Crystal record: HfZrIr2Co2Cd2 (P-4m2)

HfZrIr2Co2Cd2 was modelled from HfZrIr2Co2In2 (P-4m2) by replacing In by Cd.

How was it computed?
Our DFT code relaxed the cell in PBEsol, with our DFT code's soft PAW datasets, plane waves to 420 eV, Gaussian smearing of 0.1 eV. That geometry also served for MGGAC (VASP). A copy was also relaxed with the hybrid HSE06 (our DFT code) and the machine-learned potential MACE-MPA-0.

Computing times, on virtual CPUs of a shared AMD EPYC server
Method | k-points | One run
PBEsol (our DFT code) | 8×8×6 | 76 s on 1 CPU
MGGAC (VASP) | 8×8×6 | not given
r2SCAN (our DFT code) | 8×8×6 | 62 s on 1 CPU
HSE06 (our DFT code) | 7×7×5 | 76 s on 6 CPUs
MACE-MPA-0 | n/a | under 1 s on 1 CPU
PBEsol+DMFT (w2dynamics) | 8×8×6 | not given
One run is the wall time to compute the 8-atom cell from scratch, at fixed geometry with those k-points, plus any analysis of its bands, orbitals and charges, which differs between methods. DMFT's k-points and times are for primitive cells, which can have fewer atoms, and one run covers its bands and all the iterations of its loop.

The properties listed below are for a state with no moment on Co. HSE06 tends to make a metal's bands too wide and its moments too large, so a GGA is often nearer to measurement. MGGAC is a meta-GGA whose exchange comes from a model hole and depends on the kinetic energy density alone. The density of states is a broadened average over interpolated bands, and can be 20% or more from the value at the Fermi level itself.

Where are the atoms?
The crystal is tetragonal (P-4m2). Its primitive cell in POSCAR format:
HfZrIr2Co2Cd2
1.0
-4.4545 0 0
0 -4.4545 0
0 0 6.3036
Co Zr Cd Hf Ir
2 1 2 1 2
Direct
0 0.5 0.2481
0.5 0 0.7519
0.5 0.5 0.5
0.5 0.5 0
0 0 0.5
0 0 0
0 0.5 0.752
0.5 0 0.248

What does the calculation predict?
Property | PBEsol | HSE06 | MACE-MPA-0 | MGGAC
Formation energy (eV/atom) | −0.299 | −0.267 | −0.297 | n/a
Volume per atom (Å³) | 15.63 | 15.90 | 16.38 | n/a
Bulk modulus (GPa) | 191 | n/a | 162 | n/a
Density of states at E_F (states/eV per atom) | 0.38 | 0.12 | n/a | 0.23
Shear modulus (GPa) | 62 | n/a | 48 | n/a
Debye temperature from elasticity (K) | 290 | n/a | 257 | n/a
Highest phonon at Γ (cm⁻¹) | 219 | n/a | 205 | n/a

It has no band gap in PBEsol. It has none in HSE06 either. Dynamical mean-field theory (PBEsol+DMFT in w2dynamics; U = 7.3 eV and J = 0.88 eV on Co d) describes the paramagnet at 600 K. Such results depend on U and J. The paramagnet is a Fermi liquid. It has a mass enhancement of 1.5 and no large unscreened d moment.

What is known of its stability?
At 0 K, PBEsol finds no imaginary vibration at the zone centre.